Crystal record: AgBiAsI (Pmc21)

This crystal was derived from AgSbAsI (Pmc21; itself made from SnS by substitution) by replacing Sb by Bi.

Structure relaxed by PBEsol in the program VASP.

Computing times, on virtual CPUs of a shared server
Method | k-points | One run
PBEsol (VASP) | 11×8×4 | not given
SCAN (GPAW) | 11×8×4 | 5.9 min on 8 CPUs
One run is the wall time to compute the 8-atom cell from scratch, at fixed geometry with those k-points, plus any analysis of its bands, orbitals and charges, which differs between methods.

A machine-learned potential finds that this structure, once disturbed, distorts and gains at least 142 meV per atom. The density of states is a broadened average over interpolated bands, and can be 20% or more from the value at the Fermi level itself. The formation energy's elemental references include the I2 molecule. The k-mesh alone can make changes of about 3% in the density of states, so its trend here is hardly resolved.

Formation energy (eV/atom): PBEsol gives 0.152
Volume per atom (Å³): PBEsol gives 29.24
Density of states within 0.4 eV of E_F (states/eV per atom): PBEsol gives 0.35

It has no band gap in PBEsol. Local-orbital PBE in the program SIESTA disagrees on the volume per atom, giving 32.67 Å³.

The machine-learned potential PET-OMAD-S relaxes the crystal into a higher symmetry, or very nearly so. In PBEsol it is unstable against its elements.

The crystal is orthorhombic (Pmc21). Its primitive cell in POSCAR format:
AgBiAsI
1.0
3.6681 0 0
0 5.3098 0
0 0 12.0105
As Ag Bi I
2 2 2 2
Direct
0 0.5651 0.366
0 0.4349 0.866
0.5 0.2341 0.3859
0.5 0.7659 0.8859
0 0.4826 0.6452
0 0.5174 0.1452
0.5 0.9859 0.6029
0.5 0.0141 0.1029